Relaxed structures: Fe2Ni

One point defect at a time was put into Fe2Ni: Fe vacancy; N interstitial. The perfect cell has 27 atoms. Its lattice was held, and the atoms relaxed.

A neutral Fe vacancy in Fe2Ni (I4/mmm), 27-atom cell, spin-polarized, relaxed in PBE:
{"group": "I4mm", "cell": {"a": 7.467, "c": 11.091}, "sites": [["Fe", "2a", 0, 0, 0.3306], ["Fe", "8c", 0.1667, 0.1667, 0.5043], ["Fe", "8c", 0.1676, 0.1676, 0.8278], ["Fe", "8d", 0, 0.3159, 0.0035], ["Fe", "8d", 0, 0.335, 0.3321], ["Ni", "2a", 0, 0, 0.6684], ["Ni", "8c", 0.1653, 0.1653, 0.1683], ["Ni", "8d", 0, 0.3357, 0.6632]]}

A neutral N interstitial in Fe2Ni (I4/mmm), 27-atom cell, spin-polarized, relaxed in PBE:
{"group": "I4mm", "cell": {"a": 7.467, "c": 11.091}, "sites": [["Fe", "2a", 0, 0, 0.6709], ["Fe", "2a", 0, 0, 0.9942], ["Fe", "8c", 0.166, 0.166, 0.496], ["Fe", "8c", 0.1759, 0.1759, 0.1696], ["Fe", "8d", 0, 0.3328, 0.6709], ["Fe", "8d", 0, 0.3341, 0.9952], ["N", "2a", 0, 0, 0.1642], ["Ni", "2a", 0, 0, 0.3369], ["Ni", "8c", 0.1664, 0.1664, 0.834], ["Ni", "8d", 0, 0.335, 0.3341]]}
